Relaxed structures: Ta4CoSi

One point defect at a time was put into Ta4CoSi: Ta-on-Si antisite; Ta vacancy. The perfect cell has 24 atoms. Its lattice was held, and the atoms relaxed.

Ta4CoSi (I422), relaxed in r2SCAN+SOC:
{"group": "I422", "cell": {"a": 6.152, "c": 4.972}, "sites": [["Co", "2a", 0, 0, 0], ["Si", "2b", 0, 0, 0.5], ["Ta", "8j", 0.1605, 0.3395, 0.75]]}

A neutral Ta-on-Si antisite in Ta4CoSi (I422), 24-atom cell, relaxed in r2SCAN:
{"group": "I422", "cell": {"a": 8.704, "c": 9.946}, "sites": [["Co", "4c", 0, 0.5, 0], ["Co", "4e", 0, 0, 0.2473], ["Si", "2b", 0, 0, 0.5], ["Si", "4d", 0, 0.5, 0.25], ["Ta", "2a", 0, 0, 0], ["Ta", "16k", 0.0865, 0.2493, 0.3738], ["Ta", "16k", 0.0952, 0.2607, 0.8736]]}

A neutral Ta-on-Si antisite in Ta4CoSi (I422), 24-atom cell, relaxed in PBEsol:
{"group": "I422", "cell": {"a": 8.662, "c": 9.896}, "sites": [["Co", "4c", 0, 0.5, 0], ["Co", "4e", 0, 0, 0.2478], ["Si", "2b", 0, 0, 0.5], ["Si", "4d", 0, 0.5, 0.25], ["Ta", "2a", 0, 0, 0], ["Ta", "16k", 0.0868, 0.2492, 0.374], ["Ta", "16k", 0.0956, 0.2601, 0.8736]]}

A neutral Ta-on-Si antisite in Ta4CoSi (I422), 24-atom cell, relaxed in r2SCAN+SOC:
{"group": "I422", "cell": {"a": 8.7, "c": 9.944}, "sites": [["Co", "4c", 0, 0.5, 0], ["Co", "4e", 0, 0, 0.2469], ["Si", "2b", 0, 0, 0.5], ["Si", "4d", 0, 0.5, 0.25], ["Ta", "2a", 0, 0, 0], ["Ta", "16k", 0.0865, 0.2492, 0.3738], ["Ta", "16k", 0.0952, 0.2608, 0.8737]]}

A neutral Ta vacancy in Ta4CoSi (I422), 24-atom cell, relaxed in r2SCAN:
23
Lattice="0 6.1548 -4.9729 6.1548 0 4.9729 6.1548 0 -4.9729" pbc="T T T"
Ta 5.128 4.071 -6.272
Ta 8.221 5.173 -6.154
Co 6.139 6.09 -4.958
Si 3.098 3.081 -4.946
Si 9.161 3.066 -4.899
Ta 10.25 5.196 -3.753
Ta 8.25 0.931 -3.737
Ta 5.321 2.243 -3.73
Ta 0.993 4.07 -3.73
Ta 4.009 5.172 -3.722
Si 6.143 6.084 -2.56
Si 6.159 0.021 -2.514
Co 3.093 3.095 -2.462
Co 9.167 3.062 -2.501
Ta 4.097 0.996 -1.257
Ta 0.978 2.048 -1.318
Ta 8.25 5.144 -1.305
Ta 10.228 1.019 -1.229
Ta 7.148 2.051 -1.187
Ta 5.126 4.056 -1.169
Co 0.017 0.015 -0.025
Ta 5.17 2.093 1.243
Ta 8.274 1.018 1.267

A neutral Ta vacancy in Ta4CoSi (I422), 24-atom cell, relaxed in PBEsol:
23
Lattice="0 6.1248 -4.9482 6.1248 0 4.9482 6.1248 0 -4.9482" pbc="T T T"
Ta 5.115 4.044 -6.24
Ta 8.185 5.154 -6.127
Si 3.087 3.062 -4.924
Si 9.096 3.058 -4.871
Co 6.114 6.065 -4.934
Ta 8.211 0.924 -3.714
Ta 5.304 2.242 -3.711
Ta 0.989 4.052 -3.711
Ta 3.987 5.148 -3.708
Ta 10.195 5.17 -3.734
Si 6.12 6.034 -2.552
Si 6.124 0.025 -2.498
Co 3.079 3.079 -2.455
Co 9.127 3.052 -2.489
Ta 0.966 2.036 -1.313
Ta 8.217 5.123 -1.295
Ta 4.069 0.994 -1.249
Ta 10.181 1.006 -1.225
Ta 7.107 2.052 -1.182
Ta 5.098 4.029 -1.161
Co 0.017 0.017 -0.019
Ta 5.144 2.082 1.237
Ta 8.232 1.007 1.26

A neutral Ta vacancy in Ta4CoSi (I422), 24-atom cell, relaxed in r2SCAN+SOC:
23
Lattice="0 6.1517 -4.9718 6.1517 0 4.9718 6.1517 0 -4.9718" pbc="T T T"
Ta 5.126 4.069 -6.27
Ta 8.216 5.169 -6.153
Co 6.135 6.085 -4.957
Si 3.096 3.08 -4.945
Si 9.157 3.066 -4.898
Ta 10.246 5.193 -3.752
Ta 8.245 0.933 -3.736
Ta 5.318 2.242 -3.729
Ta 0.992 4.068 -3.729
Ta 4.009 5.17 -3.721
Si 6.141 6.081 -2.559
Si 6.156 0.021 -2.512
Co 3.092 3.092 -2.462
Co 9.161 3.06 -2.501
Ta 4.094 0.995 -1.257
Ta 0.979 2.048 -1.316
Ta 8.245 5.141 -1.305
Ta 10.222 1.019 -1.229
Ta 7.145 2.05 -1.188
Ta 5.124 4.055 -1.17
Co 0.016 0.017 -0.024
Ta 5.166 2.09 1.243
Ta 8.269 1.018 1.266
